Relaxed structures: Cu3As2O8

In Cu3As2O8, every Cu atom was replaced by Cr, Mn, Fe or Ni. Each began in the structure of Cu3As2O8, and the atoms and the lattice relaxed within its symmetry.

Cr3As2O8 (P-1), spin-polarized, not the ground state, relaxed in PBEsol:
{"group": "P-1", "cell": {"a": 5.138, "b": 5.601, "c": 6.499, "alpha": 71.44, "beta": 86.57, "gamma": 68.42}, "sites": [["As", "2i", 0.3655, 0.3418, 0.7825], ["Cr", "1a", 0, 0, 0], ["Cr", "2i", 0.2671, 0.2066, 0.3261], ["O", "2i", 0.1411, 0.6529, 0.6453], ["O", "2i", 0.2245, 0.2101, 0.0232], ["O", "2i", 0.3141, 0.6554, 0.165], ["O", "2i", 0.376, 0.1209, 0.6406]]}

Cr3As2O8 (P-1), spin-polarized, not the ground state, relaxed in r2SCAN:
{"group": "P-1", "cell": {"a": 5.132, "b": 5.642, "c": 6.514, "alpha": 71.9, "beta": 86.3, "gamma": 68.65}, "sites": [["As", "2i", 0.3645, 0.3422, 0.7826], ["Cr", "1a", 0, 0, 0], ["Cr", "2i", 0.2668, 0.2069, 0.3268], ["O", "2i", 0.1487, 0.6477, 0.6474], ["O", "2i", 0.2234, 0.2166, 0.0193], ["O", "2i", 0.317, 0.6597, 0.1652], ["O", "2i", 0.3762, 0.1252, 0.6422]]}

Mn3As2O8 (P-1), spin-polarized, not the ground state, unstable to distortion according to a learned potential, relaxed in PBEsol:
{"group": "P-1", "cell": {"a": 5.257, "b": 5.384, "c": 6.707, "alpha": 87.58, "beta": 73.87, "gamma": 66.06}, "sites": [["As", "2i", 0.3862, 0.3582, 0.7832], ["Mn", "1a", 0, 0, 0], ["Mn", "2i", 0.2302, 0.2741, 0.311], ["O", "2i", 0.1884, 0.4019, 0.6101], ["O", "2i", 0.2133, 0.2428, 0.9986], ["O", "2i", 0.2676, 0.8784, 0.307], ["O", "2i", 0.3843, 0.6705, 0.8317]]}

Mn3As2O8 (P-1), spin-polarized, not the ground state, unstable to distortion according to a learned potential, relaxed in r2SCAN:
{"group": "P-1", "cell": {"a": 5.305, "b": 5.368, "c": 6.729, "alpha": 86.76, "beta": 73.29, "gamma": 66.44}, "sites": [["As", "2i", 0.3841, 0.3602, 0.7819], ["Mn", "1a", 0, 0, 0], ["Mn", "2i", 0.2296, 0.2734, 0.313], ["O", "2i", 0.1876, 0.4002, 0.6137], ["O", "2i", 0.2173, 0.2437, 0.9983], ["O", "2i", 0.2755, 0.8696, 0.3095], ["O", "2i", 0.3807, 0.6703, 0.8288]]}

Fe3As2O8 (P-1), spin-polarized, relaxed in PBEsol:
{"group": "P-1", "cell": {"a": 5.217, "b": 5.256, "c": 6.662, "alpha": 70.65, "beta": 89.87, "gamma": 69.27}, "sites": [["As", "2i", 0.3635, 0.3725, 0.7772], ["Fe", "1a", 0, 0, 0], ["Fe", "2i", 0.2681, 0.2177, 0.3155], ["O", "2i", 0.1174, 0.7078, 0.6543], ["O", "2i", 0.2441, 0.2013, 0.0062], ["O", "2i", 0.3257, 0.6046, 0.161], ["O", "2i", 0.418, 0.1674, 0.6139]]}

Fe3As2O8 (P-1), spin-polarized, relaxed in r2SCAN:
{"group": "P-1", "cell": {"a": 5.192, "b": 5.334, "c": 6.713, "alpha": 70.3, "beta": 88.39, "gamma": 69.17}, "sites": [["As", "2i", 0.3659, 0.3646, 0.7738], ["Fe", "1a", 0, 0, 0], ["Fe", "2i", 0.2626, 0.2233, 0.3165], ["O", "2i", 0.1306, 0.6921, 0.6473], ["O", "2i", 0.2376, 0.2115, 0.001], ["O", "2i", 0.3268, 0.6174, 0.1635], ["O", "2i", 0.4144, 0.1548, 0.6229]]}

Ni3As2O8 (P-1), spin-polarized, relaxed in PBEsol:
{"group": "P-1", "cell": {"a": 4.892, "b": 5.361, "c": 6.615, "alpha": 69.08, "beta": 88.22, "gamma": 69.07}, "sites": [["As", "2i", 0.3658, 0.35, 0.7751], ["Ni", "1a", 0, 0, 0], ["Ni", "2i", 0.29, 0.2374, 0.3014], ["O", "2i", 0.122, 0.6848, 0.6516], ["O", "2i", 0.2401, 0.1892, 0.0195], ["O", "2i", 0.298, 0.6405, 0.1536], ["O", "2i", 0.4184, 0.1554, 0.6101]]}

Cr3As2O8 (P-1), held on the lattice of Cu3As2O8, spin-polarized, relaxed in HSE06:
{"group": "P-1", "cell": {"a": 5.075, "b": 5.627, "c": 6.373, "alpha": 72.31, "beta": 87.51, "gamma": 67.57}, "sites": [["As", "2i", 0.3607, 0.3481, 0.7805], ["Cr", "1a", 0, 0, 0], ["Cr", "2i", 0.2714, 0.2145, 0.3229], ["O", "2i", 0.1473, 0.6596, 0.6416], ["O", "2i", 0.2203, 0.222, 0.0145], ["O", "2i", 0.3187, 0.6557, 0.1636], ["O", "2i", 0.3724, 0.1303, 0.6418]]}

Cr3As2O8 (P-1), held on the lattice of Cu3As2O8, spin-polarized, relaxed in PBEsol:
{"group": "P-1", "cell": {"a": 5.023, "b": 5.491, "c": 6.379, "alpha": 71.26, "beta": 86.87, "gamma": 68.21}, "sites": [["As", "2i", 0.3649, 0.3502, 0.7781], ["Cr", "1a", 0, 0, 0], ["Cr", "2i", 0.2681, 0.2099, 0.3269], ["O", "2i", 0.1454, 0.6713, 0.6332], ["O", "2i", 0.2221, 0.2184, 0.022], ["O", "2i", 0.3085, 0.6453, 0.1698], ["O", "2i", 0.3646, 0.1187, 0.6456]]}

Cr3As2O8 (P-1), held on the lattice of Cu3As2O8, spin-polarized, relaxed in r2SCAN:
{"group": "P-1", "cell": {"a": 5.042, "b": 5.482, "c": 6.348, "alpha": 71.2, "beta": 86.85, "gamma": 68.33}, "sites": [["As", "2i", 0.3631, 0.3549, 0.7774], ["Cr", "1a", 0, 0, 0], ["Cr", "2i", 0.2659, 0.21, 0.3276], ["O", "2i", 0.1521, 0.6745, 0.6313], ["O", "2i", 0.2185, 0.2268, 0.0172], ["O", "2i", 0.314, 0.646, 0.1683], ["O", "2i", 0.3671, 0.125, 0.6471]]}
